Relaxed structures: Ga4PAs3

In Ga4PAs3, every As atom was replaced by N, Sb or Bi. Each began in the structure of Ga4PAs3, and the atoms and the lattice relaxed within its symmetry.

Ga4PAs3 (R3m), relaxed in r2SCAN:
{"group": "R3m", "cell": {"a": 3.968, "c": 38.895}, "sites": [["As", "3a", 0, 0, 0.4386], ["As", "3a", 0, 0, 0.6875], ["As", "3a", 0, 0, 0.9364], ["Ga", "3a", 0, 0, 0.2483], ["Ga", "3a", 0, 0, 0.5017], ["Ga", "3a", 0, 0, 0.7505], ["Ga", "3a", 0, 0, 0.9994], ["P", "3a", 0, 0, 0.1875]]}

Ga4PSb3 (R3m), relaxed in r2SCAN:
{"group": "R3m", "cell": {"a": 4.224, "c": 41.386}, "sites": [["Ga", "3a", 0, 0, 0.245], ["Ga", "3a", 0, 0, 0.5049], ["Ga", "3a", 0, 0, 0.7514], ["Ga", "3a", 0, 0, 0.9982], ["P", "3a", 0, 0, 0.1879], ["Sb", "3a", 0, 0, 0.4407], ["Sb", "3a", 0, 0, 0.6875], ["Sb", "3a", 0, 0, 0.9344]]}

Ga4PSb3 (R3m), relaxed in PBEsol:
{"group": "R3m", "cell": {"a": 4.209, "c": 41.257}, "sites": [["Ga", "3a", 0, 0, 0.0018], ["Ga", "3a", 0, 0, 0.2485], ["Ga", "3a", 0, 0, 0.4949], ["Ga", "3a", 0, 0, 0.7552], ["P", "3a", 0, 0, 0.8123], ["Sb", "3a", 0, 0, 0.0656], ["Sb", "3a", 0, 0, 0.3124], ["Sb", "3a", 0, 0, 0.5592]]}

Ga4PSb3 (R3m), held on the lattice of Ga4PAs3, relaxed in r2SCAN:
{"group": "R3m", "cell": {"a": 3.969, "c": 38.882}, "sites": [["Ga", "3a", 0, 0, 0.2444], ["Ga", "3a", 0, 0, 0.5057], ["Ga", "3a", 0, 0, 0.7515], ["Ga", "3a", 0, 0, 0.998], ["P", "3a", 0, 0, 0.1866], ["Sb", "3a", 0, 0, 0.4414], ["Sb", "3a", 0, 0, 0.6879], ["Sb", "3a", 0, 0, 0.9344]]}

Ga4PSb3 (R3m), held on the lattice of Ga4PAs3, relaxed in PBEsol:
{"group": "R3m", "cell": {"a": 3.963, "c": 38.814}, "sites": [["Ga", "3a", 0, 0, 0.2442], ["Ga", "3a", 0, 0, 0.506], ["Ga", "3a", 0, 0, 0.7516], ["Ga", "3a", 0, 0, 0.998], ["P", "3a", 0, 0, 0.1864], ["Sb", "3a", 0, 0, 0.4416], ["Sb", "3a", 0, 0, 0.688], ["Sb", "3a", 0, 0, 0.9344]]}
